Relaxed structures: BiSBr

One point defect at a time was put into BiSBr: S vacancy; Br-on-S antisite; S-on-Br antisite. The perfect cell has 24 atoms. Its lattice was held, and the atoms relaxed.

BiSBr (Pnma), relaxed in r2SCAN+D3(BJ) (VASP):
{"group": "Pnma", "cell": {"a": 8.236, "b": 4.059, "c": 9.857}, "sites": [["Bi", "4c", 0.1352, 0.25, 0.8681], ["Br", "4c", 0.011, 0.25, 0.3251], ["S", "4c", 0.1659, 0.75, 0.051]]}

A neutral S vacancy in BiSBr (Pnma), 24-atom cell, relaxed in r2SCAN+D3(BJ) (VASP):
23
Lattice="0 -8.1186 0 8.236 0 0 0 4.0593 9.8567" pbc="T T T"
S 6.906 -0.943 0.474
Bi 0.712 -5.223 1.109
Bi 1.127 -1.106 1.309
Br 4.175 -7.108 1.726
Br 4.141 -3.075 1.705
Br 8.044 -3.067 3.146
Br 8.109 0.922 3.219
Bi 5.263 -1.059 3.59
Bi 5.215 -5.092 3.689
S 2.735 -5.08 4.448
S 2.765 -1.046 4.414
S 5.517 -3.053 5.466
S 5.473 0.979 5.452
Bi 3.065 -3.026 6.246
Bi 3.001 0.993 6.231
Br 0.035 -5.153 6.549
Br 0.084 -1.004 6.701
Br 4.245 -1.004 8.177
Br 4.214 2.989 8.153
Bi 7.135 1.308 8.353
Bi 7.187 -2.706 8.858
S 1.467 -3.126 9.32
S 1.286 0.958 9.343

A neutral S vacancy in BiSBr (Pnma), 24-atom cell, relaxed in PBE+D3(BJ) (VASP):
23
Lattice="0 -8.1072 0 8.1541 0 0 0 4.0536 9.7311" pbc="T T T"
S 6.834 -0.949 0.505
Bi 0.709 -5.205 1.097
Bi 1.18 -1.099 1.285
Br 4.148 -7.089 1.675
Br 4.122 -3.076 1.655
Br 7.98 -3.068 3.139
Br 8.04 0.916 3.211
Bi 5.263 -1.055 3.537
Bi 5.21 -5.081 3.652
S 2.726 -1.04 4.321
S 2.691 -5.067 4.357
S 5.477 -3.043 5.437
S 5.422 0.977 5.42
Bi 2.988 -3.017 6.167
Bi 2.911 0.996 6.152
Br 0.029 -5.137 6.447
Br 0.075 -1.01 6.584
Br 4.203 -0.995 8.11
Br 4.159 2.988 8.081
Bi 7.007 1.28 8.25
Bi 7.061 -2.717 8.736
S 1.458 -3.12 9.168
S 1.293 0.949 9.191

A neutral Br-on-S antisite in BiSBr (Pnma), 24-atom cell, relaxed in r2SCAN+D3(BJ) (VASP):
24
Lattice="0 -8.1186 0 8.236 0 0 0 4.0593 9.8567" pbc="T T T"
S 6.858 -1.015 0.449
Br 6.728 -5.074 0.548
Bi 1.559 -5.074 1.295
Bi 1.087 -1.015 1.36
Br 3.985 -7.133 1.751
Br 3.985 -3.015 1.751
Br 8.13 -3.014 3.184
Br 8.13 0.985 3.184
Bi 5.299 -1.015 3.647
Bi 5.234 -5.074 3.718
S 2.728 -5.074 4.421
S 2.787 -1.015 4.424
S 5.475 -3.055 5.466
S 5.475 1.025 5.466
Bi 2.979 -3.02 6.231
Bi 2.979 0.991 6.231
Br 0.042 -5.074 6.631
Br 0.067 -1.015 6.629
Br 4.153 -1.015 8.09
Br 4.197 3.044 8.137
Bi 7.128 -3.116 8.469
Bi 7.128 1.087 8.469
S 1.349 -3.013 9.364
S 1.349 0.983 9.364

A neutral Br-on-S antisite in BiSBr (Pnma), 24-atom cell, relaxed in PBE+D3(BJ) (VASP):
24
Lattice="0 -8.1072 0 8.1541 0 0 0 4.0536 9.7311" pbc="T T T"
S 6.778 -1.013 0.475
Br 6.703 -5.067 0.589
Bi 1.147 -1.013 1.293
Bi 1.509 -5.067 1.352
Br 3.938 -7.089 1.689
Br 3.938 -3.045 1.689
Br 8.071 -3.04 3.169
Br 8.071 1.013 3.169
Bi 5.285 -1.013 3.599
Bi 5.242 -5.067 3.682
S 2.739 -1.013 4.336
S 2.699 -5.067 4.353
S 5.431 -3.029 5.425
S 5.431 1.002 5.425
Bi 2.89 -3.008 6.164
Bi 2.89 0.981 6.164
Br 0.039 -5.067 6.497
Br 0.076 -1.013 6.518
Br 4.125 -1.013 8.037
Br 4.162 3.04 8.053
Bi 7.003 -3.121 8.338
Bi 7.003 1.095 8.338
S 1.339 -3.011 9.21
S 1.339 0.984 9.21

A neutral S-on-Br antisite in BiSBr (Pnma), 24-atom cell, spin-polarized, relaxed in r2SCAN+D3(BJ) (VASP):
24
Lattice="0 -8.1186 0 8.236 0 0 0 4.0593 9.8567" pbc="T T T"
S 6.884 -5.113 0.528
S 6.884 -0.976 0.528
Bi 1.131 -5.135 1.359
Bi 1.131 -0.954 1.359
Br 4.009 -7.104 1.72
Br 4.042 -3.044 1.737
S 8.071 1.015 2.899
Br 8.134 -3.044 3.199
Bi 5.214 -5.073 3.639
Bi 5.214 -1.016 3.639
S 2.728 -5.101 4.445
S 2.728 -0.987 4.445
S 5.451 -3.044 5.432
S 5.5 1.015 5.437
Bi 2.969 -3.044 6.239
Bi 3.033 1.015 6.293
Br 0.076 -5.09 6.626
Br 0.076 -0.999 6.626
Br 4.214 -1.041 8.133
Br 4.214 3.07 8.133
Bi 7.138 -3.044 8.562
Bi 7.21 1.015 8.593
S 1.388 -3.044 9.338
S 1.394 1.015 9.373

A neutral S-on-Br antisite in BiSBr (Pnma), 24-atom cell, spin-polarized, relaxed in PBE+D3(BJ) (VASP):
24
Lattice="0 -8.1072 0 8.1541 0 0 0 4.0536 9.7311" pbc="T T T"
S 6.799 -5.114 0.553
S 6.799 -0.966 0.553
Bi 1.165 -5.143 1.356
Bi 1.165 -0.937 1.356
Br 3.975 -7.094 1.672
Br 4.019 -3.04 1.692
S 7.966 1.013 2.844
Br 8.057 -3.04 3.184
Bi 5.226 -5.071 3.595
Bi 5.226 -1.009 3.595
S 2.695 -5.096 4.354
S 2.695 -0.985 4.354
S 5.414 -3.04 5.399
S 5.458 1.013 5.41
Bi 2.895 -3.04 6.161
Bi 2.946 1.013 6.217
Br 0.065 -5.087 6.505
Br 0.065 -0.994 6.505
Br 4.165 -1.039 8.062
Br 4.165 3.066 8.062
Bi 7.018 -3.04 8.436
Bi 7.095 1.013 8.493
S 1.384 -3.04 9.18
S 1.391 1.013 9.233
